Relaxed structures: TaNb5N6

In TaNb5N6, every N atom was replaced by C or As. Each began in the structure of TaNb5N6, and the atoms and the lattice relaxed within its symmetry.

TaNb5C6 (P-6m2), relaxed in PBEsol (VASP):
{"group": "P-6m2", "cell": {"a": 3.028, "c": 17.136}, "sites": [["C", "2h", "1/3", "2/3", 0.083], ["C", "2h", "1/3", "2/3", 0.25], ["C", "2h", "1/3", "2/3", 0.4167], ["Nb", "1f", "2/3", "1/3", 0.5], ["Nb", "2i", "2/3", "1/3", 0.1668], ["Nb", "2i", "2/3", "1/3", 0.3333], ["Ta", "1e", "2/3", "1/3", 0]]}

TaNb5As6 (P-6m2), relaxed in PBEsol (VASP):
{"group": "P-6m2", "cell": {"a": 3.379, "c": 20.781}, "sites": [["As", "2h", "1/3", "2/3", 0.0835], ["As", "2h", "1/3", "2/3", 0.25], ["As", "2h", "1/3", "2/3", 0.4167], ["Nb", "1f", "2/3", "1/3", 0.5], ["Nb", "2i", "2/3", "1/3", 0.1667], ["Nb", "2i", "2/3", "1/3", 0.3333], ["Ta", "1e", "2/3", "1/3", 0]]}

TaNb5C6 (P-6m2), held on the lattice of TaNb5N6, relaxed in r2SCAN (VASP):
{"group": "P-6m2", "cell": {"a": 2.951, "c": 17.276}, "sites": [["C", "2h", "1/3", "2/3", 0.083], ["C", "2h", "1/3", "2/3", 0.25], ["C", "2h", "1/3", "2/3", 0.4167], ["Nb", "1f", "2/3", "1/3", 0.5], ["Nb", "2i", "2/3", "1/3", 0.1667], ["Nb", "2i", "2/3", "1/3", 0.3333], ["Ta", "1e", "2/3", "1/3", 0]]}

TaNb5C6 (P-6m2), held on the lattice of TaNb5N6, relaxed in PBEsol (VASP):
{"group": "P-6m2", "cell": {"a": 2.932, "c": 17.156}, "sites": [["C", "2h", "1/3", "2/3", 0.0833], ["C", "2h", "1/3", "2/3", 0.2501], ["C", "2h", "1/3", "2/3", 0.4167], ["Nb", "1f", "2/3", "1/3", 0.5], ["Nb", "2i", "2/3", "1/3", 0.1667], ["Nb", "2i", "2/3", "1/3", 0.3333], ["Ta", "1e", "2/3", "1/3", 0]]}
